Crystal record: NiPS (P21/c)

The starting structure is a calculated one from the Alexandria database (agm002233578).

Method
r2SCAN: meta-GGA DFT (our DFT code), gave the structure
HSE06: hybrid DFT (our DFT code), at the r2SCAN geometry
PBEsol: plane-wave DFT (our DFT code), relaxed for itself

Computing times, on virtual CPUs of a shared AMD EPYC server
Method | k-points | One run
r2SCAN (our DFT code) | 6×6×6 | 2.2 min on 1 CPU
r2SCAN (GPAW) | 6×6×6 | not given
PBEsol (our DFT code) | 6×6×6 | 84 s on 1 CPU
TM (VASP) | 6×6×6 | not given
r2SCAN+rVV10 (our DFT code) | 6×6×6 | 73 s on 1 CPU
HISS (our DFT code) | 6×6×6 | 3.3 min on 6 CPUs
HSE06 (our DFT code) | 6×6×6 | 2.4 min on 6 CPUs
PBEsol+DMFT (w2dynamics) | 6×6×6 | not given
One run is the wall time to compute the 12-atom cell from scratch, at fixed geometry with those k-points, plus any analysis of its bands, orbitals and charges, which differs between methods. DMFT's k-points and times are for primitive cells, which can have fewer atoms, and one run covers its bands and all the iterations of its loop.

The properties listed below are for a state with no moment on Ni. The formation energy's elemental references include orthorhombic P and the S8 molecule. HSE06 tends to make a metal's bands too wide and its moments too large, so a GGA is often nearer to measurement. The density of states is a broadened average over interpolated bands, and can be 20% or more from the value at the Fermi level itself.

Structure
The crystal is monoclinic (P21/c). Its primitive cell in POSCAR format:
NiPS
1.0
5.6979 0 -0.0227
0 5.5118 0
-1.3316 0 5.5364
P S Ni
4 4 4
Direct
0.1473 0.617 0.3511
0.8527 0.383 0.6489
0.8527 0.117 0.1489
0.1473 0.883 0.8511
0.3431 0.1148 0.6628
0.6569 0.8852 0.3372
0.6569 0.6148 0.8372
0.3431 0.3852 0.1628
0.2443 0.5058 0.7481
0.7557 0.4942 0.2519
0.7557 0.0058 0.7519
0.2443 0.9942 0.2481

Properties
Formation energy (eV/atom): r2SCAN gives −0.428, PBEsol gives −0.470
Volume per atom (Å³): r2SCAN gives 14.48, PBEsol gives 14.02
Bulk modulus (GPa): PBEsol gives 140
Density of states within 0.4 eV of E_F (states/eV per atom): r2SCAN gives 0.56, HSE06 gives 0.45, PBEsol gives 0.55

It has no band gap in r2SCAN. It has none in HISS or HSE06 either. The machine-learned potential MACE-MPA-0 disagrees on the bulk modulus, giving 103 GPa. Dynamical mean-field theory (PBEsol+DMFT in w2dynamics; U = 8.5 eV and J = 0.93 eV on Ni d; a static U of 2 eV on P p and 3 eV on S p) describes the paramagnet at 600 K. Such results depend on U and J, and some true Mott insulators stay metals. The paramagnet is a Fermi liquid. It has a mass enhancement of 1.2 and no large unscreened d moment.

Experiment
A sample of this composition has been made, with a cell that fits P213 (quoted by Garcia i Sobany, 2009).

Stability
At 0 K, PBEsol finds no imaginary vibration at the zone centre.